Relaxed structures: CrAu3

One point defect at a time was put into CrAu3: Cr-on-Au antisite (site 2 of 3); Cr interstitial. The perfect cell has 32 atoms. Its lattice was held, and the atoms relaxed.

CrAu3 (I4/mmm), spin-polarized, relaxed in r2SCAN:
{"group": "I4/mmm", "cell": {"a": 4.119, "c": 16.02}, "sites": [["Au", "4c", 0, 0.5, 0], ["Au", "4d", 0, 0.5, 0.25], ["Au", "4e", 0, 0, 0.3759], ["Cr", "4e", 0, 0, 0.1269]]}

A neutral Cr-on-Au antisite (site 2 of 3) in CrAu3 (I4/mmm), 32-atom cell, spin-polarized, relaxed in r2SCAN:
32
Lattice="-4.119 4.119 0 -4.119 -4.119 0 4.119 0 16.0201" pbc="T T T"
Au -4.119 -2.06 0
Au -4.119 2.06 0
Au -2.06 -2.059 1.985
Cr -4.117 0 2.025
Cr -0.002 0 2.025
Au -2.06 2.059 1.985
Au -4.119 -2.06 4
Au -6.179 0 3.993
Au -2.06 0 4.007
Au -4.119 2.06 4
Cr -2.06 -2.06 5.974
Au -4.124 0 6.018
Au 0.005 0 6.018
Cr -2.06 2.06 5.974
Au 0 -2.06 8.011
Au -6.179 0 8.003
Au -2.06 0 8.013
Au 0 2.06 8.011
Cr -2.06 -2 10.006
Au -4.212 0 10.038
Au 0.093 0 10.038
Cr -2.06 2 10.006
Au 0 -2.06 12.019
Au -2.06 0 12.004
Au 0 2.06 12.019
Cr 2.06 0 12.136
Au -2.06 -2.089 14.014
Cr -4.108 0 13.979
Cr -0.011 0 13.979
Au -2.06 2.089 14.014
Au -2.06 0 16.011
Au 2.06 0 16.018

A neutral Cr-on-Au antisite (site 2 of 3) in CrAu3 (I4/mmm), 32-atom cell, spin-polarized, relaxed in PBEsol:
32
Lattice="-4.0698 4.0698 0 -4.0698 -4.0698 0 4.0698 0 15.8464" pbc="T T T"
Au -2.035 -2.036 1.956
Cr -4.069 0 1.999
Cr -0.001 0 1.999
Au -2.035 2.036 1.956
Au -4.07 -2.035 3.955
Au -6.105 0 3.952
Au -2.035 0 3.957
Au -4.07 2.035 3.955
Cr -2.035 -2.032 5.909
Cr -2.035 2.032 5.909
Au -4.068 0 5.957
Au -0.002 0 5.957
Au 0 -2.035 7.933
Au -6.105 0 7.911
Au -2.035 0 7.948
Au 0 2.035 7.933
Cr -2.035 -1.989 9.913
Au -4.171 0 9.938
Au 0.101 0 9.938
Cr -2.035 1.989 9.913
Au 0 -2.035 11.89
Au -2.035 0 11.866
Au 0 2.035 11.89
Cr 2.035 0 12.069
Cr -4.109 0 13.787
Cr 0.039 0 13.787
Au -2.035 -2.036 13.861
Au -2.035 2.036 13.861
Au 0 -2.035 15.836
Au -2.035 0 15.831
Au 2.035 0 15.833
Au 0 2.035 15.836

A neutral Cr interstitial in CrAu3 (I4/mmm), 32-atom cell, spin-polarized, relaxed in r2SCAN (doubtful):
{"group": "I4mm", "cell": {"a": 5.825, "c": 32.04}, "sites": [["Au", "2a", 0, 0, 0.0706], ["Au", "2a", 0, 0, 0.4484], ["Au", "2a", 0, 0, 0.565], ["Au", "2a", 0, 0, 0.9463], ["Au", "4b", 0, 0.5, 0.1973], ["Au", "4b", 0, 0.5, 0.3254], ["Au", "8c", 0.2348, 0.2348, 0.7647], ["Au", "8c", 0.236, 0.236, 0.6289], ["Au", "8c", 0.2465, 0.2465, 0.0075], ["Au", "8c", 0.247, 0.247, 0.3865], ["Cr", "2a", 0, 0, 0.1695], ["Cr", "2a", 0, 0, 0.2241], ["Cr", "2a", 0, 0, 0.3236], ["Cr", "2a", 0, 0, 0.6961], ["Cr", "2a", 0, 0, 0.8297], ["Cr", "4b", 0, 0.5, 0.0692], ["Cr", "4b", 0, 0.5, 0.4462]]}

A neutral Cr interstitial in CrAu3 (I4/mmm), 32-atom cell, spin-polarized, relaxed in PBEsol:
{"group": "I4mm", "cell": {"a": 5.756, "c": 31.693}, "sites": [["Au", "2a", 0, 0, 0.0707], ["Au", "2a", 0, 0, 0.4483], ["Au", "2a", 0, 0, 0.5655], ["Au", "2a", 0, 0, 0.9464], ["Au", "4b", 0, 0.5, 0.1975], ["Au", "4b", 0, 0.5, 0.3251], ["Au", "8c", 0.2356, 0.2356, 0.7643], ["Au", "8c", 0.237, 0.237, 0.6293], ["Au", "8c", 0.2468, 0.2468, 0.0077], ["Au", "8c", 0.2471, 0.2471, 0.3863], ["Cr", "2a", 0, 0, 0.1708], ["Cr", "2a", 0, 0, 0.2228], ["Cr", "2a", 0, 0, 0.3233], ["Cr", "2a", 0, 0, 0.6958], ["Cr", "2a", 0, 0, 0.8295], ["Cr", "4b", 0, 0.5, 0.0696], ["Cr", "4b", 0, 0.5, 0.4461]]}
